Relaxed structures: MgLa

In MgLa, every La atom was replaced by Sc, Y or Ag. Each began in the structure of MgLa, and the atoms and the lattice relaxed within its symmetry.

MgSc (Pm-3m), held on the lattice of MgLa, relaxed in PBEsol (our DFT code):
{"group": "Pm-3m", "cell": {"a": 3.906}, "sites": [["Mg", "1a", 0, 0, 0], ["Sc", "1b", 0.5, 0.5, 0.5]]}

MgSc (Pm-3m), held on the lattice of MgLa, relaxed in PBE (Quantum ESPRESSO):
{"group": "Pm-3m", "cell": {"a": 3.964}, "sites": [["Mg", "1a", 0, 0, 0], ["Sc", "1b", 0.5, 0.5, 0.5]]}

MgSc (Pm-3m), held on the lattice of MgLa, relaxed in r2SCAN (our DFT code):
{"group": "Pm-3m", "cell": {"a": 3.977}, "sites": [["Mg", "1a", 0, 0, 0], ["Sc", "1b", 0.5, 0.5, 0.5]]}
